Relaxed structures: ScSe

In ScSe, one Se atom in 16 was replaced by B, C or N. All runs used one cell of 32 atoms, in which the atoms and the lattice relaxed.

ScSe (Fm-3m), relaxed in SOGGA11 (VASP):
{"group": "Fm-3m", "cell": {"a": 5.469}, "sites": [["Sc", "4a", 0, 0, 0], ["Se", "4b", 0, 0, 0.5]]}

B substituting for Se in ScSe (Fm-3m), 1 in 16, relaxed in r2SCAN (our DFT code):
{"group": "Im-3m", "cell": {"a": 10.886}, "sites": [["B", "2a", 0, 0, 0], ["Sc", "8c", 0.25, 0.25, 0.25], ["Sc", "12d", 0, 0.25, 0.5], ["Sc", "12e", 0, 0, 0.22], ["Se", "6b", 0, 0, 0.5], ["Se", "24h", 0, 0.2498, 0.2498]]}

B substituting for Se in ScSe (Fm-3m), 1 in 16, relaxed in PBEsol (our DFT code):
{"group": "Im-3m", "cell": {"a": 10.75}, "sites": [["B", "2a", 0, 0, 0], ["Sc", "8c", 0.25, 0.25, 0.25], ["Sc", "12d", 0, 0.25, 0.5], ["Sc", "12e", 0, 0, 0.2224], ["Se", "6b", 0, 0, 0.5], ["Se", "24h", 0, 0.2497, 0.2497]]}

B substituting for Se in ScSe (Fm-3m), 1 in 16, relaxed in SOGGA11 (VASP):
{"group": "Im-3m", "cell": {"a": 10.893}, "sites": [["B", "2a", 0, 0, 0], ["Sc", "8c", 0.25, 0.25, 0.25], ["Sc", "12d", 0, 0.25, 0.5], ["Sc", "12e", 0, 0, 0.2273], ["Se", "6b", 0, 0, 0.5], ["Se", "24h", 0, 0.2498, 0.2498]]}

B substituting for Se in ScSe (Fm-3m), 1 in 16, relaxed in r2SCAN+SOC (our DFT code):
{"group": "Im-3m", "cell": {"a": 10.885}, "sites": [["B", "2a", 0, 0, 0], ["Sc", "8c", 0.25, 0.25, 0.25], ["Sc", "12d", 0, 0.25, 0.5], ["Sc", "12e", 0, 0, 0.2199], ["Se", "6b", 0, 0, 0.5], ["Se", "24h", 0, 0.2498, 0.2498]]}

B substituting for Se in ScSe (Fm-3m), 1 in 16, relaxed in HSE06 (our DFT code):
{"group": "Im-3m", "cell": {"a": 10.845}, "sites": [["B", "2a", 0, 0, 0], ["Sc", "8c", 0.25, 0.25, 0.25], ["Sc", "12d", 0, 0.25, 0.5], ["Sc", "12e", 0, 0, 0.2192], ["Se", "6b", 0, 0, 0.5], ["Se", "24h", 0, 0.25, 0.25]]}

C substituting for Se in ScSe (Fm-3m), 1 in 16, relaxed in r2SCAN (our DFT code):
{"group": "Im-3m", "cell": {"a": 10.865}, "sites": [["C", "2a", 0, 0, 0], ["Sc", "8c", 0.25, 0.25, 0.25], ["Sc", "12d", 0, 0.25, 0.5], ["Sc", "12e", 0, 0, 0.2126], ["Se", "6b", 0, 0, 0.5], ["Se", "24h", 0, 0.2491, 0.2491]]}

C substituting for Se in ScSe (Fm-3m), 1 in 16, relaxed in PBEsol (our DFT code):
{"group": "Im-3m", "cell": {"a": 10.733}, "sites": [["C", "2a", 0, 0, 0], ["Sc", "8c", 0.25, 0.25, 0.25], ["Sc", "12d", 0, 0.25, 0.5], ["Sc", "12e", 0, 0, 0.2144], ["Se", "6b", 0, 0, 0.5], ["Se", "24h", 0, 0.249, 0.249]]}

C substituting for Se in ScSe (Fm-3m), 1 in 16, relaxed in SOGGA11 (VASP):
{"group": "Im-3m", "cell": {"a": 10.869}, "sites": [["C", "2a", 0, 0, 0], ["Sc", "8c", 0.25, 0.25, 0.25], ["Sc", "12d", 0, 0.25, 0.5], ["Sc", "12e", 0, 0, 0.2184], ["Se", "6b", 0, 0, 0.5], ["Se", "24h", 0, 0.249, 0.249]]}

C substituting for Se in ScSe (Fm-3m), 1 in 16, relaxed in r2SCAN+SOC (our DFT code):
{"group": "Im-3m", "cell": {"a": 10.863}, "sites": [["C", "2a", 0, 0, 0], ["Sc", "8c", 0.25, 0.25, 0.25], ["Sc", "12d", 0, 0.25, 0.5], ["Sc", "12e", 0, 0, 0.2127], ["Se", "6b", 0, 0, 0.5], ["Se", "24h", 0, 0.249, 0.249]]}

C substituting for Se in ScSe (Fm-3m), 1 in 16, relaxed in HSE06 (our DFT code):
{"group": "Im-3m", "cell": {"a": 10.825}, "sites": [["C", "2a", 0, 0, 0], ["Sc", "8c", 0.25, 0.25, 0.25], ["Sc", "12d", 0, 0.25, 0.5], ["Sc", "12e", 0, 0, 0.2116], ["Se", "6b", 0, 0, 0.5], ["Se", "24h", 0, 0.2491, 0.2491]]}

N substituting for Se in ScSe (Fm-3m), 1 in 16, relaxed in r2SCAN (our DFT code):
{"group": "Im-3m", "cell": {"a": 10.848}, "sites": [["N", "2a", 0, 0, 0], ["Sc", "8c", 0.25, 0.25, 0.25], ["Sc", "12d", 0, 0.25, 0.5], ["Sc", "12e", 0, 0, 0.2094], ["Se", "6b", 0, 0, 0.5], ["Se", "24h", 0, 0.2485, 0.2485]]}

N substituting for Se in ScSe (Fm-3m), 1 in 16, relaxed in PBEsol (our DFT code):
{"group": "Im-3m", "cell": {"a": 10.718}, "sites": [["N", "2a", 0, 0, 0], ["Sc", "8c", 0.25, 0.25, 0.25], ["Sc", "12d", 0, 0.25, 0.5], ["Sc", "12e", 0, 0, 0.2109], ["Se", "6b", 0, 0, 0.5], ["Se", "24h", 0, 0.2485, 0.2485]]}

N substituting for Se in ScSe (Fm-3m), 1 in 16, relaxed in SOGGA11 (VASP):
{"group": "Im-3m", "cell": {"a": 10.85}, "sites": [["N", "2a", 0, 0, 0], ["Sc", "8c", 0.25, 0.25, 0.25], ["Sc", "12d", 0, 0.25, 0.5], ["Sc", "12e", 0, 0, 0.2145], ["Se", "6b", 0, 0, 0.5], ["Se", "24h", 0, 0.2485, 0.2485]]}

N substituting for Se in ScSe (Fm-3m), 1 in 16, relaxed in r2SCAN+SOC (our DFT code):
{"group": "Im-3m", "cell": {"a": 10.847}, "sites": [["N", "2a", 0, 0, 0], ["Sc", "8c", 0.25, 0.25, 0.25], ["Sc", "12d", 0, 0.25, 0.5], ["Sc", "12e", 0, 0, 0.2094], ["Se", "6b", 0, 0, 0.5], ["Se", "24h", 0, 0.2485, 0.2485]]}

N substituting for Se in ScSe (Fm-3m), 1 in 16, relaxed in HSE06 (our DFT code):
{"group": "Im-3m", "cell": {"a": 10.809}, "sites": [["N", "2a", 0, 0, 0], ["Sc", "8c", 0.25, 0.25, 0.25], ["Sc", "12d", 0, 0.25, 0.5], ["Sc", "12e", 0, 0, 0.2083], ["Se", "6b", 0, 0, 0.5], ["Se", "24h", 0, 0.2486, 0.2486]]}
